Ca5MgLa4 (P2/m)

Ca5MgLa4 was built from Ca3La2 (R-3m) by replacing 16.7% of the Ca by Mg in an ordered pattern.

Method
The DFT code relaxed the cell in PBEsol, with the DFT code's soft PAW datasets, plane waves to 420 eV, Gaussian smearing of 0.1 eV. A copy was also relaxed with the hybrid HSE06, the machine-learned potential PET-MAD-S 1.6 and r2SCAN.

Computing times, on virtual CPUs of a shared Intel Xeon server
Method | k-points | One run
PBEsol | 13×8×3 | 2.9 min on 2 CPUs
r2SCAN | 13×8×3 | 3 min on 2 CPUs
HSE06 | 12×8×3 | 2.2 min on 16 CPUs
HISS | 12×8×3 | 2.3 min on 16 CPUs
PET-MAD-S 1.6 | n/a | under 1 s on 1 CPU
One run is the wall time to compute the 10-atom cell from scratch, at fixed geometry with those k-points, plus any analysis of its bands, orbitals and charges, which differs between methods.

HSE06 tends to make a metal's bands too wide and its moments too large, so a GGA is often nearer to measurement. The density of states is a broadened average over interpolated bands, and can be 20% or more from the value at the Fermi level itself. The k-mesh alone changes the proportions of a cell here by 27.3%, so axial ratios and single lattice constants are uncertain by about that much.

Structure
Monoclinic, P2/m (No. 10), with a = 6.345 Å, b = 3.724 Å, c = 15.342 Å, β = 96.9°
Mg 1a (0, 0, 0)
Ca 1e (1/2, 1/2, 0), 2n (0.091, 1/2, 0.8099), 2m (0.403, 0, 0.2032)
La 2m (0.191, 0, 0.5979), 2n (0.301, 1/2, 0.4095)

Stability
At 0 K, PBEsol finds no imaginary vibration at the zone centre, though PET-MAD-S 1.6 finds a vibration that is very soft or unstable. In PBEsol it is unstable against its elements.

Properties
Formation energy (eV/atom): PBEsol gives 0.028, HSE06 gives 0.023, PET-MAD-S 1.6 gives 0.018, r2SCAN gives 0.026
Volume per atom (Å³): PBEsol gives 35.99, HSE06 gives 39.63, PET-MAD-S 1.6 gives 37.75, r2SCAN gives 38.62
Bulk modulus (GPa): r2SCAN gives 21
Density of states within 0.4 eV of E_F (states/eV per atom): PBEsol gives 1.32, HSE06 gives 0.99, r2SCAN gives 1.21
Shear modulus (GPa): r2SCAN gives 9
Debye temperature from elasticity (K): r2SCAN gives 161

It has no band gap in PBEsol, and the states at the Fermi level are mainly La d and Ca d. It has none in HSE06 or HISS either.